Relaxed structures: ZnHfO3

A uniaxial stress strained ZnHfO3 along [1-100]. Positive strain is tensile. The atoms and the rest of the lattice relaxed, so that the only stress is the imposed one.

ZnHfO3 (R3c), -0.75% uniaxial strain along [1-100], relaxed in r2SCAN:
{"group": "Cc", "cell": {"a": 9.081, "b": 5.296, "c": 5.661, "beta": 122.28}, "sites": [["Hf", "4a", 0.0343, 0.2504, 0.8516], ["O", "4a", 0.124, 0.0565, 0.6409], ["O", "4a", 0.2874, 0.3939, 0.1426], ["O", "4a", 0.4806, 0.087, 0.6428], ["Zn", "4a", 0.2517, 0.2512, 0.5059]]}

ZnHfO3 (R3c), -0.75% uniaxial strain along [1-100], relaxed in PBEsol:
{"group": "Cc", "cell": {"a": 9.062, "b": 5.286, "c": 5.65, "beta": 122.26}, "sites": [["Hf", "4a", 0.0344, 0.2504, 0.8518], ["O", "4a", 0.1241, 0.0562, 0.6411], ["O", "4a", 0.2873, 0.3939, 0.1429], ["O", "4a", 0.4807, 0.0872, 0.643], ["Zn", "4a", 0.2514, 0.2512, 0.5049]]}

ZnHfO3 (R3c), +0.75% uniaxial strain along [1-100], relaxed in r2SCAN:
{"group": "Cc", "cell": {"a": 9.218, "b": 5.268, "c": 5.672, "beta": 122.85}, "sites": [["Hf", "4a", 0.0333, 0.2496, 0.8513], ["O", "4a", 0.1242, 0.057, 0.6424], ["O", "4a", 0.287, 0.3936, 0.1405], ["O", "4a", 0.4801, 0.0868, 0.6403], ["Zn", "4a", 0.2533, 0.2487, 0.5092]]}

ZnHfO3 (R3c), +0.75% uniaxial strain along [1-100], relaxed in PBEsol:
{"group": "Cc", "cell": {"a": 9.199, "b": 5.257, "c": 5.661, "beta": 122.85}, "sites": [["Hf", "4a", 0.0333, 0.2496, 0.8514], ["O", "4a", 0.1245, 0.0568, 0.6428], ["O", "4a", 0.2869, 0.3936, 0.1408], ["O", "4a", 0.4803, 0.0871, 0.6407], ["Zn", "4a", 0.2529, 0.2487, 0.508]]}

ZnHfO3 (R3c), +1.5% uniaxial strain along [1-100], relaxed in r2SCAN:
{"group": "Cc", "cell": {"a": 9.287, "b": 5.254, "c": 5.679, "beta": 123.14}, "sites": [["Hf", "4a", 0.0328, 0.2493, 0.8511], ["O", "4a", 0.1244, 0.0571, 0.6434], ["O", "4a", 0.2869, 0.3936, 0.1394], ["O", "4a", 0.4798, 0.0867, 0.639], ["Zn", "4a", 0.254, 0.2474, 0.5108]]}

ZnHfO3 (R3c), +1.5% uniaxial strain along [1-100], relaxed in PBEsol:
{"group": "Cc", "cell": {"a": 9.267, "b": 5.242, "c": 5.668, "beta": 123.15}, "sites": [["Hf", "4a", 0.0328, 0.2492, 0.8512], ["O", "4a", 0.1247, 0.0568, 0.6439], ["O", "4a", 0.2867, 0.3936, 0.1397], ["O", "4a", 0.48, 0.087, 0.6393], ["Zn", "4a", 0.2536, 0.2473, 0.5095]]}

ZnHfO3 (R3c), +1.5% uniaxial strain along [1-100], other dimensions held, relaxed in r2SCAN:
{"group": "Cc", "cell": {"a": 9.287, "b": 5.283, "c": 5.691, "beta": 122.95}, "sites": [["Hf", "4a", 0.0334, 0.2495, 0.852], ["O", "4a", 0.1231, 0.0576, 0.641], ["O", "4a", 0.287, 0.3929, 0.1383], ["O", "4a", 0.4793, 0.0855, 0.638], ["Zn", "4a", 0.2551, 0.2482, 0.5144]]}

ZnHfO3 (R3c), +1.5% uniaxial strain along [1-100], other dimensions held, relaxed in PBEsol:
{"group": "Cc", "cell": {"a": 9.267, "b": 5.271, "c": 5.68, "beta": 122.95}, "sites": [["Hf", "4a", 0.0334, 0.2495, 0.8522], ["O", "4a", 0.1234, 0.0574, 0.6416], ["O", "4a", 0.2869, 0.3928, 0.1386], ["O", "4a", 0.4796, 0.0858, 0.6384], ["Zn", "4a", 0.2547, 0.2482, 0.5129]]}
